Relaxed structures: Mg2NiGaO6

Biaxial strain was applied to Mg2NiGaO6 in the (0001) plane. Positive strain is tensile. The atoms and the rest of the lattice relaxed, so that the only stress is the imposed one.

Mg2NiGaO6 (R3), -1% biaxial strain in the (0001) plane, spin-polarized, relaxed in r2SCAN (VASP):
{"group": "R3", "cell": {"a": 4.969, "c": 13.258}, "sites": [["Ga", "3a", 0, 0, 0.2092], ["Mg", "3a", 0, 0, 0.4941], ["Mg", "3a", 0, 0, 0.9991], ["Ni", "3a", 0, 0, 0.6978], ["O", "9b", 0.0433, 0.337, 0.7715], ["O", "9b", 0.0456, 0.6835, 0.2742]]}

Mg2NiGaO6 (R3), -1% biaxial strain in the (0001) plane, spin-polarized, relaxed in PBEsol (VASP):
{"group": "R3", "cell": {"a": 4.978, "c": 13.241}, "sites": [["Ga", "3a", 0, 0, 0.2101], ["Mg", "3a", 0, 0, 0.4928], ["Mg", "3a", 0, 0, 0.9986], ["Ni", "3a", 0, 0, 0.6979], ["O", "9b", 0.0457, 0.3366, 0.7717], ["O", "9b", 0.0472, 0.6844, 0.2742]]}

Mg2NiGaO6 (R3), -0.5% biaxial strain in the (0001) plane, spin-polarized, relaxed in r2SCAN (VASP):
{"group": "R3", "cell": {"a": 4.994, "c": 13.189}, "sites": [["Ga", "3a", 0, 0, 0.7903], ["Mg", "3a", 0, 0, 0.0016], ["Mg", "3a", 0, 0, 0.5064], ["Ni", "3a", 0, 0, 0.3019], ["O", "9b", 0.0036, 0.3769, 0.5617], ["O", "9b", 0.0174, 0.7128, 0.3925]]}

Mg2NiGaO6 (R3), -0.5% biaxial strain in the (0001) plane, spin-polarized, relaxed in PBEsol (VASP):
{"group": "R3", "cell": {"a": 5.004, "c": 13.17}, "sites": [["Ga", "3a", 0, 0, 0.2105], ["Mg", "3a", 0, 0, 0.4923], ["Mg", "3a", 0, 0, 0.9979], ["Ni", "3a", 0, 0, 0.6982], ["O", "9b", 0.0459, 0.3365, 0.7719], ["O", "9b", 0.0478, 0.685, 0.2743]]}

Mg2NiGaO6 (R3), +0.5% biaxial strain in the (0001) plane, spin-polarized, relaxed in r2SCAN (VASP):
{"group": "R3", "cell": {"a": 5.044, "c": 13.058}, "sites": [["Ga", "3a", 0, 0, 0.2102], ["Mg", "3a", 0, 0, 0.4927], ["Mg", "3a", 0, 0, 0.997], ["Ni", "3a", 0, 0, 0.6988], ["O", "9b", 0.0441, 0.3369, 0.7718], ["O", "9b", 0.0475, 0.6854, 0.2743]]}

Mg2NiGaO6 (R3), +0.5% biaxial strain in the (0001) plane, spin-polarized, relaxed in PBEsol (VASP):
{"group": "R3", "cell": {"a": 5.054, "c": 13.033}, "sites": [["Ga", "3a", 0, 0, 0.7888], ["Mg", "3a", 0, 0, 0.0036], ["Mg", "3a", 0, 0, 0.5087], ["Ni", "3a", 0, 0, 0.3012], ["O", "9b", 0.0031, 0.3796, 0.5612], ["O", "9b", 0.0195, 0.7156, 0.3923]]}

Mg2NiGaO6 (R3), +1% biaxial strain in the (0001) plane, spin-polarized, relaxed in r2SCAN (VASP):
{"group": "R3", "cell": {"a": 5.069, "c": 12.995}, "sites": [["Ga", "3a", 0, 0, 0.2106], ["Mg", "3a", 0, 0, 0.4923], ["Mg", "3a", 0, 0, 0.9963], ["Ni", "3a", 0, 0, 0.699], ["O", "9b", 0.0443, 0.3369, 0.772], ["O", "9b", 0.0481, 0.686, 0.2744]]}

Mg2NiGaO6 (R3), +1% biaxial strain in the (0001) plane, spin-polarized, relaxed in PBEsol (VASP):
{"group": "R3", "cell": {"a": 5.079, "c": 12.965}, "sites": [["Ga", "3a", 0, 0, 0.7885], ["Mg", "3a", 0, 0, 0.0043], ["Mg", "3a", 0, 0, 0.5092], ["Ni", "3a", 0, 0, 0.301], ["O", "9b", 0.0031, 0.3798, 0.561], ["O", "9b", 0.0201, 0.7162, 0.3922]]}

Mg2NiGaO6 (R3), +1% biaxial strain in the (0001) plane, other dimensions held, spin-polarized, relaxed in r2SCAN (VASP):
{"group": "R3", "cell": {"a": 5.069, "c": 13.123}, "sites": [["Ga", "3a", 0, 0, 0.2106], ["Mg", "3a", 0, 0, 0.4929], ["Mg", "3a", 0, 0, 0.9971], ["Ni", "3a", 0, 0, 0.6987], ["O", "9b", 0.0443, 0.3368, 0.7717], ["O", "9b", 0.0478, 0.6857, 0.2743]]}

Mg2NiGaO6 (R3), +1% biaxial strain in the (0001) plane, other dimensions held, spin-polarized, relaxed in PBEsol (VASP):
{"group": "R3", "cell": {"a": 5.079, "c": 13.1}, "sites": [["Ga", "3a", 0, 0, 0.7885], ["Mg", "3a", 0, 0, 0.0035], ["Mg", "3a", 0, 0, 0.5084], ["Ni", "3a", 0, 0, 0.3012], ["O", "9b", 0.0031, 0.3798, 0.5614], ["O", "9b", 0.0199, 0.716, 0.3923]]}
